Relaxed structures: MgSc2Se4

In MgSc2Se4, a fraction x of the Mg atoms was replaced by Zn. Every composition used one cell of 14 atoms with 2 of these sites, and the atoms and the lattice relaxed.

MgZnSc4Se8 (F-43m), relaxed in r2SCAN (VASP):
{"group": "F-43m", "cell": {"a": 11.094}, "sites": [["Mg", "4b", 0, 0, 0.5], ["Sc", "16e", 0.1251, 0.1251, 0.8749], ["Se", "16e", 0.1205, 0.1205, 0.1205], ["Se", "16e", 0.1322, 0.1322, 0.6322], ["Zn", "4c", 0.25, 0.25, 0.25]]}

ZnSc2Se4 (Fd-3m), relaxed in r2SCAN (VASP):
{"group": "Fd-3m", "origin": 2, "cell": {"a": 11.009}, "sites": [["Sc", "16d", 0, 0, 0.5], ["Se", "32e", 0.0044, 0.0044, 0.7456], ["Zn", "8a", 0.125, 0.125, 0.125]]}

ZnSc2Se4 (Fd-3m), relaxed in rev-vdW-DF2 (CP2K):
{"group": "Fd-3m", "origin": 2, "cell": {"a": 11.035}, "sites": [["Sc", "16d", 0, 0, 0.5], ["Se", "32e", 0.0051, 0.0051, 0.7449], ["Zn", "8a", 0.125, 0.125, 0.125]]}
